Relaxed structures: K2Mo3As3

One point defect at a time was put into K2Mo3As3: As-on-Mo antisite (site 1 of 2); Mo interstitial; H interstitial. The perfect cell has 32 atoms. Its lattice was held, and the atoms relaxed.

K2Mo3As3 (P-6m2), relaxed in r2SCAN+SOC:
{"group": "P-6m2", "cell": {"a": 10.178, "c": 4.437}, "sites": [["As", "3j", 0.5056, 0.0112, 0], ["As", "3k", 0.1599, 0.3197, 0.5], ["K", "1a", 0, 0, 0], ["K", "3k", 0.4091, 0.2046, 0.5], ["Mo", "3j", 0.2407, 0.4814, 0], ["Mo", "3k", 0.1563, 0.5782, 0.5]]}

A neutral As-on-Mo antisite (site 1 of 2) in K2Mo3As3 (P-6m2), 32-atom cell, relaxed in r2SCAN:
{"group": "Amm2", "cell": {"a": 8.867, "b": 10.173, "c": 17.62}, "sites": [["As", "2a", 0, 0, 0.2838], ["As", "2a", 0, 0, 0.5119], ["As", "2b", 0.5, 0, 0.5015], ["As", "4c", 0.2676, 0, 0.1531], ["As", "4d", 0, 0.223, 0.7532], ["As", "4e", 0.5, 0.245, 0.7417], ["As", "8f", 0.2571, 0.2423, 0.9179], ["K", "2a", 0, 0, 0.0034], ["K", "2b", 0.5, 0, 0.9988], ["K", "4c", 0.2604, 0, 0.7966], ["K", "8f", 0.2491, 0.1921, 0.6007], ["Mo", "2b", 0.5, 0, 0.233], ["Mo", "4c", 0.2493, 0, 0.4194], ["Mo", "4d", 0, 0.1513, 0.3926], ["Mo", "4e", 0.5, 0.1341, 0.3723], ["Mo", "8f", 0.2432, 0.1327, 0.2838]]}

A neutral As-on-Mo antisite (site 1 of 2) in K2Mo3As3 (P-6m2), 32-atom cell, relaxed in PBEsol:
{"group": "Amm2", "cell": {"a": 8.831, "b": 10.073, "c": 17.447}, "sites": [["As", "2a", 0, 0, 0.2802], ["As", "2a", 0, 0, 0.5121], ["As", "2b", 0.5, 0, 0.502], ["As", "4c", 0.2672, 0, 0.1527], ["As", "4d", 0, 0.2208, 0.7544], ["As", "4e", 0.5, 0.2447, 0.7412], ["As", "8f", 0.2572, 0.2421, 0.9181], ["K", "2a", 0, 0, 0.0018], ["K", "2b", 0.5, 0, 0.9998], ["K", "4c", 0.2627, 0, 0.7972], ["K", "8f", 0.2478, 0.1921, 0.6008], ["Mo", "2b", 0.5, 0, 0.2336], ["Mo", "4c", 0.2494, 0, 0.4203], ["Mo", "4d", 0, 0.151, 0.392], ["Mo", "4e", 0.5, 0.136, 0.373], ["Mo", "8f", 0.2432, 0.1339, 0.2834]]}

A neutral Mo interstitial in K2Mo3As3 (P-6m2), 32-atom cell, relaxed in r2SCAN:
33
Lattice="0 0 -8.8674 10.1726 0 0 -5.0863 -8.8098 0" pbc="T T T"
K 6.934 -2.009 -6.856
K 3.022 -1.819 -6.851
As -2.662 -7.418 -6.684
Mo 1.289 -5.026 -6.685
As -0.105 -2.781 -6.7
Mo -0.04 -7.507 -6.572
As 2.61 -7.446 -6.553
K 5.025 -5.24 -6.56
Mo -1.37 -5.107 -6.65
Mo 1.962 -8.59 -4.434
Mo -1.505 -6.657 -4.434
Mo 1.267 -6.343 -4.434
As 7.45 -4.325 -4.434
Mo -0.169 -4.026 -4.434
As 2.478 -4.043 -4.434
As 4.717 -0.339 -4.434
K 0.43 -0.216 -4.434
Mo -0.04 -7.507 -2.295
As 2.61 -7.446 -2.314
K 5.025 -5.24 -2.308
As -2.662 -7.418 -2.183
Mo -1.37 -5.107 -2.218
Mo 1.289 -5.026 -2.182
As -0.105 -2.781 -2.168
K 6.934 -2.009 -2.012
K 3.022 -1.819 -2.017
K 5.045 -8.764 0
Mo -1.364 -6.693 0
Mo 1.28 -6.683 0
As 7.462 -4.464 0
As 2.632 -4.439 0
Mo -0.059 -4.262 0
As 5.089 -0.134 0

A neutral Mo interstitial in K2Mo3As3 (P-6m2), 32-atom cell, relaxed in PBEsol:
33
Lattice="0 0 -8.8309 10.0731 0 0 -5.0366 -8.7236 0" pbc="T T T"
K 6.869 -1.982 -6.834
K 2.993 -1.801 -6.824
As -2.643 -7.343 -6.659
Mo 1.289 -4.98 -6.653
As -0.103 -2.748 -6.669
Mo -1.373 -5.045 -6.627
Mo -0.039 -7.448 -6.549
As 2.577 -7.374 -6.547
K 4.972 -5.192 -6.528
Mo 1.961 -8.527 -4.415
Mo -1.483 -6.591 -4.415
Mo 1.273 -6.298 -4.415
As 7.367 -4.269 -4.415
Mo -0.17 -3.993 -4.415
As 2.456 -3.996 -4.415
As 4.65 -0.323 -4.415
K 0.431 -0.218 -4.415
Mo -0.039 -7.448 -2.282
As 2.577 -7.374 -2.283
K 4.972 -5.192 -2.302
As -2.643 -7.343 -2.172
Mo -1.373 -5.045 -2.204
Mo 1.289 -4.98 -2.178
As -0.103 -2.748 -2.162
K 6.869 -1.982 -1.997
K 2.993 -1.801 -2.007
K 4.999 -8.681 0
Mo -1.358 -6.635 0
Mo 1.295 -6.629 0
As 2.605 -4.386 0
As 7.383 -4.415 0
Mo -0.058 -4.203 0
As 5.042 -0.138 0

A neutral H interstitial in K2Mo3As3 (P-6m2), 32-atom cell, relaxed in r2SCAN:
{"group": "P3m1", "cell": {"a": 10.173, "c": 8.867}, "sites": [["As", "3d", 0.0142, 0.5071, 0.2526], ["As", "3d", 0.0144, 0.5072, 0.7513], ["As", "3d", 0.3208, 0.1604, 0.0026], ["As", "3d", 0.321, 0.1605, 0.5014], ["H", "1c", "2/3", "1/3", 0.3811], ["K", "1b", "1/3", "2/3", 0.002], ["K", "1b", "1/3", "2/3", 0.5014], ["K", "3d", 0.1285, 0.257, 0.7521], ["K", "3d", 0.1289, 0.2577, 0.2519], ["Mo", "3d", 0.4861, 0.2431, 0.2497], ["Mo", "3d", 0.4899, 0.245, 0.7524], ["Mo", "3d", 0.5733, 0.1466, 0.5042], ["Mo", "3d", 0.5745, 0.149, 0.0021]]}

A neutral H interstitial in K2Mo3As3 (P-6m2), 32-atom cell, relaxed in PBEsol:
{"group": "P3m1", "cell": {"a": 10.073, "c": 8.831}, "sites": [["As", "3d", 0.0145, 0.5073, 0.2527], ["As", "3d", 0.0149, 0.5074, 0.7517], ["As", "3d", 0.3199, 0.1599, 0.0023], ["As", "3d", 0.3201, 0.16, 0.5015], ["H", "1c", "2/3", "1/3", 0.3805], ["K", "1b", "1/3", "2/3", 0.0021], ["K", "1b", "1/3", "2/3", 0.5014], ["K", "3d", 0.1286, 0.2572, 0.7519], ["K", "3d", 0.129, 0.258, 0.2519], ["Mo", "3d", 0.4841, 0.2421, 0.2497], ["Mo", "3d", 0.488, 0.244, 0.7522], ["Mo", "3d", 0.5727, 0.1454, 0.5043], ["Mo", "3d", 0.5742, 0.1484, 0.0022]]}

A neutral H interstitial in K2Mo3As3 (P-6m2), 32-atom cell, relaxed in r2SCAN+SOC:
{"group": "P3m1", "cell": {"a": 10.178, "c": 8.873}, "sites": [["As", "3d", 0.1596, 0.3192, 0.2487], ["As", "3d", 0.1597, 0.3195, 0.7474], ["As", "3d", 0.5062, 0.0123, 0.4986], ["As", "3d", 0.5062, 0.0124, 0.9973], ["H", "1b", "1/3", "2/3", 0.6189], ["K", "1a", 0, 0, 0.4986], ["K", "1a", 0, 0, 0.9981], ["K", "3d", 0.4087, 0.2043, 0.7481], ["K", "3d", 0.4094, 0.2047, 0.2479], ["Mo", "3d", 0.1526, 0.5763, 0.7503], ["Mo", "3d", 0.1564, 0.5782, 0.2477], ["Mo", "3d", 0.2401, 0.4802, 0.4958], ["Mo", "3d", 0.2415, 0.4831, 0.9979]]}
